Relaxed structures: ScBi2FeO6

One point defect at a time was put into ScBi2FeO6: O vacancy (site 1 of 2); O interstitial. The perfect cell has 30 atoms. Its lattice was held, and the atoms relaxed.

A neutral O vacancy (site 1 of 2) in ScBi2FeO6 (R3), 30-atom cell, spin-polarized, not the ground state, relaxed in PBEsol:
29
Lattice="2.8204 4.8851 0 2.8204 -4.8851 0 0 0 -14.0695" pbc="T T T"
Bi 0.016 0.012 -14.055
Sc 2.835 1.633 -13.293
O 4.112 0.339 -12.361
O 1.07 1.186 -12.368
O 3.357 3.384 -12.361
Bi 2.829 -1.596 -11.784
Fe 0.032 -0.004 -10.945
O 2.368 -3.142 -10.061
O 4.468 -1.227 -9.961
O 1.78 -0.415 -10.021
Bi 2.812 1.645 -9.365
Sc 2.804 -1.743 -8.713
O 1.289 1.951 -7.687
O 3.923 2.881 -7.648
Bi 5.618 -0.028 -7.069
Fe 2.795 1.652 -6.236
O 1.528 0.345 -5.518
O 4.449 1.137 -5.412
O 2.318 3.372 -5.421
Bi 2.787 -1.662 -4.661
Sc 5.598 -0.024 -3.949
O 3.289 -3.159 -3.044
O 1.251 -1.285 -3.026
O 3.863 -0.487 -3.016
Bi 2.812 1.624 -2.331
Fe 2.824 -1.633 -1.559
O 2.374 0.078 -0.662
O 4.405 2.006 -0.681
O 1.715 2.801 -0.672

A neutral O interstitial in ScBi2FeO6 (R3), 30-atom cell, spin-polarized, not the ground state, relaxed in PBEsol:
31
Lattice="2.8204 4.8851 0 2.8204 -4.8851 0 0 0 -14.0695" pbc="T T T"
Sc 2.998 1.624 -13.355
O 1.014 1.663 -12.861
O 4.328 0.348 -12.393
O 3.429 3.417 -12.439
O 1.622 0.992 -11.721
Bi 2.723 -1.407 -11.6
Fe 5.583 0.032 -10.799
O 2.355 -3.132 -9.989
O 4.414 -1.18 -9.861
O 1.619 -0.499 -9.801
Bi 2.783 1.656 -9.3
Sc 2.809 -1.644 -8.467
O 3.202 0.123 -7.51
O 1.358 2.023 -7.528
O 3.923 2.641 -7.511
Bi 2.811 4.849 -6.99
Fe 2.831 1.587 -6.354
O 1.601 0.456 -5.393
O 4.449 1.089 -5.38
O 2.467 3.233 -5.379
Bi 2.881 -1.654 -4.718
Sc 0.052 -0.015 -3.955
O 3.331 -3.148 -3.047
O 1.333 -1.292 -3.015
O 3.94 -0.519 -3.049
Bi 2.911 1.644 -2.453
Fe 2.906 -1.63 -1.602
O 4.479 1.978 -0.763
O 1.858 2.815 -0.841
O 2.481 0.027 -0.653
Bi 0.046 -0.075 -0.114
